TaMoRu3Co3 (P-4m2)

This crystal was built from TaNbRu3Co3 (P-4m2; itself made from NbRu3 by substitution) by replacing Nb by Mo.

Structure relaxed by r2SCAN in the program VASP. Also run on that structure: rVV10 (VASP). Relaxed separately: PBEsol (GPAW) and the machine-learned potential SevenNet-0.

Computing times, on virtual CPUs of a shared Intel Xeon server
Method | k-points | One run
r2SCAN (VASP) | 9×9×5 | not given
r2SCAN (GPAW) | 9×9×5 | 3.3 min on 8 CPUs
PBEsol (GPAW) | 9×9×5 | 94 s on 4 CPUs
rVV10 (VASP) | 9×9×5 | not given
r2SCAN+rVV10 (VASP) | 9×9×5 | not given
SevenNet-0 | n/a | under 1 s on 1 CPU
One run is the wall time to compute the 8-atom cell from scratch, at fixed geometry with those k-points, plus any analysis of its bands, orbitals and charges, which differs between methods.

The properties listed below are for a state with no moment on Co. The density of states is a broadened average over interpolated bands, and can be 20% or more from the value at the Fermi level itself.

Property | Method and value
Formation energy (eV/atom) | r2SCAN gives −0.018, PBEsol gives −0.122, SevenNet-0 gives −0.074
Volume per atom (Å³) | r2SCAN gives 12.97, PBEsol gives 12.79, SevenNet-0 gives 13.44
Bulk modulus (GPa) | SevenNet-0 gives 217
Density of states at E_F (states/eV per atom) | r2SCAN gives 0.84, PBEsol gives 0.93, rVV10 gives 0.93

It has no band gap in r2SCAN, and the states at the Fermi level are mainly Co d and Ru d.

At 0 K, SevenNet-0 finds no imaginary vibration in a supercell of 32 atoms.

The crystal is tetragonal (P-4m2). Its primitive cell in JSON:
{"lattice_angstrom": [[3.7409, 0.0, 0.0], [0.0, 3.7409, 0.0], [0.0, 0.0, 7.4116]], "species": ["Co", "Co", "Co", "Mo", "Ru", "Ru", "Ru", "Ta"], "fractional": [[0.0, 0.5, 0.2512], [0.5, 0.5, 0.5], [0.5, 0.0, 0.7488], [0.0, 0.0, 0.0], [0.5, 0.5, 0.0], [0.5, 0.0, 0.2504], [0.0, 0.5, 0.7496], [0.0, 0.0, 0.5]]}